Relaxed structures: Cu3Ga3SiSe8

In Cu3Ga3SiSe8, one Cu atom in 6 (site 2 of 2) was replaced by Mn or Ag. All runs used one cell of 30 atoms, in which the atoms and the lattice relaxed.

Cu3Ga3SiSe8 (P-4), relaxed in r2SCAN:
{"group": "P-4", "cell": {"a": 5.611, "c": 10.69}, "sites": [["Cu", "1a", 0, 0, 0], ["Cu", "2g", 0, 0.5, 0.7387], ["Ga", "1c", 0.5, 0.5, 0], ["Ga", "2g", 0, 0.5, 0.258], ["Se", "4h", 0.2469, 0.7481, 0.8703], ["Se", "4h", 0.2481, 0.2487, 0.6105], ["Si", "1b", 0, 0, 0.5]]}

Cu3Ga3SiSe8 (P-4), relaxed in r2SCAN+rVV10:
{"group": "P-4", "cell": {"a": 5.577, "c": 10.645}, "sites": [["Cu", "1a", 0, 0, 0], ["Cu", "2g", 0, 0.5, 0.738], ["Ga", "1c", 0.5, 0.5, 0], ["Ga", "2g", 0, 0.5, 0.2583], ["Se", "4h", 0.2459, 0.7482, 0.8701], ["Se", "4h", 0.2502, 0.2511, 0.6096], ["Si", "1b", 0, 0, 0.5]]}

Cu3Ga3SiSe8 (P-4), relaxed in HISS:
{"group": "P-4", "cell": {"a": 5.632, "c": 10.606}, "sites": [["Cu", "1a", 0, 0, 0], ["Cu", "2g", 0, 0.5, 0.739], ["Ga", "1c", 0.5, 0.5, 0], ["Ga", "2g", 0, 0.5, 0.2589], ["Se", "4h", 0.2422, 0.752, 0.3901], ["Se", "4h", 0.2514, 0.2546, 0.13], ["Si", "1b", 0, 0, 0.5]]}

Mn substituting for Cu (site 2 of 2) in Cu3Ga3SiSe8 (P-4), 1 in 6, spin-polarized, relaxed in r2SCAN:
30
Lattice="-5.6457 5.6456 0 -5.6504 -5.6503 0 5.648 0.0024 10.7565" pbc="T T T"
Se -4.234 -1.4 1.322
Se -1.414 1.398 1.322
Se -7.04 1.439 1.396
Se -4.253 4.204 1.396
Mn -5.649 -2.826 2.811
Ga -8.472 -0.004 2.771
Ga -2.824 -0.001 2.784
Cu -5.647 2.822 2.809
Se -1.385 -1.406 4.197
Se -4.263 1.404 4.197
Se -4.232 -4.266 4.267
Se -7.067 -1.387 4.267
Si -5.625 0.016 5.413
Si -0.023 -0.019 5.413
Se -1.399 -4.251 6.589
Se -4.233 -1.393 6.577
Se 1.397 -1.397 6.589
Se -1.415 1.391 6.577
Ga -0.001 -2.824 7.992
Cu -2.824 -0.001 7.951
Cu 2.824 0.001 7.951
Ga 0.001 2.824 7.965
Se 1.414 1.392 9.345
Se -1.412 4.256 9.345
Se -1.425 -1.387 9.355
Se -4.223 1.384 9.355
Ga -2.852 -2.804 10.716
Cu -5.613 -0.035 10.735
Cu -0.035 0.033 10.735
Ga -2.796 2.801 10.716

Mn substituting for Cu (site 2 of 2) in Cu3Ga3SiSe8 (P-4), 1 in 6, spin-polarized, relaxed in PBEsol:
30
Lattice="-5.5756 5.5856 0 -5.5779 -5.5878 0 5.5768 0.0011 10.6919" pbc="T T T"
Se -4.223 -1.391 1.338
Se -1.353 1.39 1.338
Se -6.928 1.42 1.4
Se -4.225 4.164 1.4
Mn -5.577 -2.794 2.809
Ga -8.365 -0.002 2.763
Ga -2.788 -0.001 2.767
Cu -5.576 2.792 2.821
Se -4.158 -4.169 4.224
Se -6.997 -1.42 4.224
Se -1.398 -1.428 4.19
Se -4.179 1.427 4.19
Si -5.566 0.014 5.368
Si -0.011 -0.015 5.368
Se -1.422 -4.18 6.529
Se -4.149 -1.404 6.51
Se 1.421 -1.407 6.529
Se -1.427 1.403 6.51
Ga -0.001 -2.793 7.941
Cu -2.788 -0.001 7.872
Cu 2.788 0.001 7.886
Ga 0.001 2.793 7.92
Se -1.407 -1.339 9.295
Se -4.169 1.338 9.295
Se 1.4 1.35 9.294
Se -1.399 4.237 9.294
Ga -2.801 -2.776 10.665
Cu -5.549 -0.029 10.679
Cu -0.028 0.028 10.679
Ga -2.775 2.775 10.665

Mn substituting for Cu (site 2 of 2) in Cu3Ga3SiSe8 (P-4), 1 in 6, spin-polarized, relaxed in r2SCAN+rVV10:
30
Lattice="-5.6063 5.6113 0 -5.6105 -5.6154 0 5.6084 0.0021 10.7046" pbc="T T T"
Se -4.209 -1.387 1.316
Se -1.4 1.385 1.316
Se -6.986 1.429 1.397
Se -4.228 4.181 1.397
Mn -5.609 -2.809 2.801
Ga -8.413 -0.003 2.765
Ga -2.804 -0.001 2.775
Cu -5.607 2.805 2.809
Se -1.394 -1.413 4.186
Se -4.215 1.411 4.186
Se -4.184 -4.223 4.252
Se -7.035 -1.394 4.252
Si -5.588 0.017 5.385
Si -0.021 -0.019 5.385
Se -1.404 -4.209 6.547
Se -4.19 -1.399 6.533
Se 1.402 -1.404 6.547
Se -1.418 1.397 6.533
Cu -2.804 -0.001 7.901
Cu 2.804 0.001 7.904
Ga 0.001 2.807 7.923
Ga -0.001 -2.807 7.951
Se -1.415 -1.371 9.309
Se -4.193 1.369 9.309
Se 1.404 1.378 9.298
Se -1.402 4.235 9.298
Ga -2.831 -2.786 10.666
Cu -5.573 -0.037 10.685
Cu -0.035 0.035 10.685
Ga -2.778 2.784 10.666

Mn substituting for Cu (site 2 of 2) in Cu3Ga3SiSe8 (P-4), 1 in 6, spin-polarized, relaxed in HISS:
30
Lattice="-5.676 5.6675 0 -5.7034 -5.6949 0 5.6897 0.0137 10.6635" pbc="T T T"
Se -4.27 -1.465 1.297
Se -1.42 1.452 1.297
Se -7.136 1.428 1.391
Se -4.229 4.226 1.391
Ga -8.535 -0.021 2.724
Ga -2.845 -0.007 2.728
Mn -5.697 -2.854 2.792
Cu -5.683 2.827 2.806
Se -4.244 -4.371 4.239
Se -1.38 -1.372 4.189
Se -7.149 -1.337 4.239
Se -4.31 1.358 4.189
Si -5.688 0.029 5.375
Si -0.002 -0.043 5.375
Se -4.336 -1.418 6.498
Se -1.354 1.404 6.498
Se -1.399 -4.278 6.558
Se 1.386 -1.403 6.558
Cu -2.845 -0.007 7.824
Ga -0.007 -2.841 7.915
Cu 2.845 0.007 7.927
Ga 0.007 2.841 7.905
Se -1.447 -1.422 9.239
Se -4.242 1.408 9.239
Se 1.433 1.465 9.291
Se -1.419 4.216 9.291
Ga -2.847 -2.802 10.62
Cu -5.647 -0.038 10.632
Cu -0.042 0.024 10.632
Ga -2.842 2.789 10.62

Mn substituting for Cu (site 2 of 2) in Cu3Ga3SiSe8 (P-4), 1 in 6, spin-polarized, relaxed in HSE06:
30
Lattice="-5.7026 5.6884 0 -5.7275 -5.7133 0 5.715 0.0125 10.739" pbc="T T T"
Se -4.305 -1.471 1.303
Se -1.41 1.459 1.303
Se -7.153 1.436 1.401
Se -4.265 4.24 1.401
Ga -8.573 -0.019 2.74
Ga -2.858 -0.006 2.749
Mn -5.721 -2.863 2.806
Cu -5.709 2.838 2.833
Se -1.381 -1.389 4.225
Se -4.334 1.376 4.225
Se -4.265 -4.373 4.264
Se -7.177 -1.353 4.264
Si -5.715 0.031 5.414
Si 0 -0.043 5.414
Se -4.347 -1.42 6.543
Se -1.368 1.408 6.543
Se -1.418 -4.296 6.605
Se 1.406 -1.405 6.605
Cu -2.858 -0.006 7.873
Ga -0.006 -2.85 7.97
Cu 2.858 0.006 7.985
Ga 0.006 2.85 7.965
Se -1.454 -1.411 9.301
Se -4.261 1.399 9.301
Se 1.439 1.455 9.36
Se -1.426 4.246 9.36
Ga -2.859 -2.809 10.695
Cu -5.669 -0.036 10.709
Cu -0.046 0.023 10.709
Ga -2.856 2.796 10.695

Ag substituting for Cu (site 2 of 2) in Cu3Ga3SiSe8 (P-4), 1 in 6, relaxed in r2SCAN:
30
Lattice="-5.6488 5.6738 0 -5.6469 -5.6719 0 5.6478 -0.001 10.7042" pbc="T T T"
Se -4.183 -1.342 1.271
Se -1.464 1.343 1.271
Se -7.051 1.431 1.402
Se -4.246 4.243 1.402
Ga -2.824 0 2.745
Ag -5.647 -2.835 2.804
Ga -8.472 0.001 2.78
Cu -5.648 2.837 2.795
Se -1.39 -1.398 4.15
Se -4.258 1.399 4.15
Se -4.164 -4.341 4.295
Se -7.13 -1.33 4.295
Si -5.654 0.041 5.378
Si 0.007 -0.04 5.378
Se -4.25 -1.377 6.522
Se -1.398 1.378 6.522
Se -1.382 -4.247 6.59
Se 1.383 -1.426 6.59
Cu -2.824 0 7.911
Cu 2.824 0 7.921
Ga 0 2.836 7.889
Ga 0 -2.836 7.996
Se -1.438 -1.4 9.332
Se -4.21 1.401 9.332
Se 1.403 1.428 9.277
Se -1.404 4.245 9.277
Cu -0.028 0.051 10.664
Ga -2.791 2.835 10.685
Ga 2.79 2.838 10.685
Cu 0.027 5.621 10.664

Ag substituting for Cu (site 2 of 2) in Cu3Ga3SiSe8 (P-4), 1 in 6, relaxed in PBEsol:
30
Lattice="-5.5938 5.617 0 -5.5916 -5.6148 0 5.5927 -0.0011 10.6666" pbc="T T T"
Se -4.177 -1.333 1.275
Se -1.416 1.334 1.275
Se -6.95 1.419 1.401
Se -4.236 4.199 1.401
Ga -2.796 0.001 2.738
Ag -5.592 -2.807 2.819
Ga -8.389 0.002 2.772
Cu -5.593 2.809 2.805
Se -1.395 -1.42 4.155
Se -4.197 1.421 4.155
Se -4.103 -4.257 4.298
Se -7.082 -1.356 4.298
Si -5.6 0.038 5.358
Si 0.007 -0.037 5.358
Se -1.405 -4.186 6.546
Se -4.172 -1.382 6.479
Se 1.406 -1.43 6.546
Se -1.42 1.383 6.479
Cu -2.796 0.001 7.862
Cu 2.796 -0.001 7.873
Ga -0.001 2.808 7.858
Ga 0.001 -2.808 7.965
Se 1.393 1.383 9.24
Se -1.394 4.233 9.24
Se -1.426 -1.353 9.293
Se -4.167 1.354 9.293
Cu -0.026 0.052 10.627
Ga -2.765 2.805 10.648
Ga 2.764 2.811 10.648
Cu 0.025 5.564 10.627

Ag substituting for Cu (site 2 of 2) in Cu3Ga3SiSe8 (P-4), 1 in 6, relaxed in r2SCAN+rVV10:
30
Lattice="-5.6143 5.6371 0 -5.612 -5.6348 0 5.6131 -0.0012 10.6579" pbc="T T T"
Se -4.164 -1.332 1.266
Se -1.449 1.333 1.266
Se -7.001 1.422 1.399
Se -4.227 4.216 1.399
Ga -2.807 0.001 2.738
Ag -5.613 -2.817 2.797
Ga -8.42 0.002 2.771
Cu -5.614 2.819 2.791
Se -1.393 -1.404 4.143
Se -4.22 1.405 4.143
Se -4.127 -4.297 4.286
Se -7.098 -1.336 4.286
Si -5.62 0.04 5.354
Si 0.006 -0.039 5.354
Se -4.21 -1.379 6.482
Se -1.404 1.381 6.482
Se -1.386 -4.208 6.553
Se 1.387 -1.428 6.553
Ga -0.001 2.818 7.849
Cu -2.807 0.001 7.869
Cu 2.807 -0.001 7.88
Ga 0.001 -2.818 7.962
Se 1.394 1.412 9.234
Se -1.395 4.224 9.234
Se -1.43 -1.383 9.291
Se -4.183 1.384 9.291
Cu -0.03 0.053 10.617
Ga -2.773 2.816 10.639
Ga 2.772 2.82 10.639
Cu 0.029 5.583 10.617

Ag substituting for Cu (site 2 of 2) in Cu3Ga3SiSe8 (P-4), 1 in 6, relaxed in HISS:
30
Lattice="-5.6724 5.6928 0 -5.6719 -5.6923 0 5.6722 -0.0002 10.612" pbc="T T T"
Se -4.165 -1.358 1.276
Se -1.508 1.358 1.276
Se -7.124 1.433 1.391
Se -4.22 4.26 1.391
Ga -2.836 0 2.733
Ag -5.672 -2.846 2.776
Ga -8.508 0 2.762
Cu -5.672 2.847 2.767
Se -1.394 -1.364 4.122
Se -4.278 1.364 4.122
Se -4.192 -4.382 4.251
Se -7.152 -1.31 4.251
Si -5.678 0.032 5.33
Si 0.006 -0.032 5.33
Se -1.352 -4.266 6.518
Se -4.307 -1.388 6.461
Se 1.353 -1.427 6.518
Se -1.365 1.388 6.461
Cu -2.836 0 7.845
Ga 0 2.846 7.821
Ga 0 -2.846 7.91
Cu 2.836 0 7.854
Se -1.439 -1.45 9.247
Se -4.233 1.45 9.247
Se 1.41 1.472 9.2
Se -1.41 4.22 9.2
Cu -5.647 -0.042 10.578
Cu -0.025 0.042 10.578
Ga -2.806 2.843 10.593
Ga 2.806 2.849 10.593

Ag substituting for Cu (site 2 of 2) in Cu3Ga3SiSe8 (P-4), 1 in 6, relaxed in HSE06:
30
Lattice="-5.6964 5.7184 0 -5.6956 -5.7176 0 5.696 -0.0004 10.6835" pbc="T T T"
Se -4.198 -1.363 1.283
Se -1.498 1.363 1.283
Se -7.138 1.441 1.401
Se -4.254 4.278 1.401
Ga -2.848 0 2.748
Ag -5.696 -2.859 2.802
Ga -8.544 0.001 2.778
Cu -5.696 2.859 2.792
Se -1.399 -1.38 4.152
Se -4.297 1.381 4.152
Se -4.209 -4.393 4.284
Se -7.183 -1.324 4.284
Si -5.702 0.033 5.366
Si 0.006 -0.033 5.366
Se -4.314 -1.392 6.503
Se -1.382 1.392 6.503
Se -1.368 -4.285 6.561
Se 1.369 -1.433 6.561
Cu -2.848 0 7.893
Cu 2.848 0 7.901
Ga 0 2.859 7.876
Ga 0 -2.859 7.966
Se -1.447 -1.441 9.309
Se -4.249 1.441 9.309
Se 1.418 1.464 9.261
Se -1.418 4.254 9.261
Cu -0.026 0.045 10.647
Cu 0.025 5.673 10.647
Ga -2.818 2.856 10.665
Ga 2.818 2.862 10.665
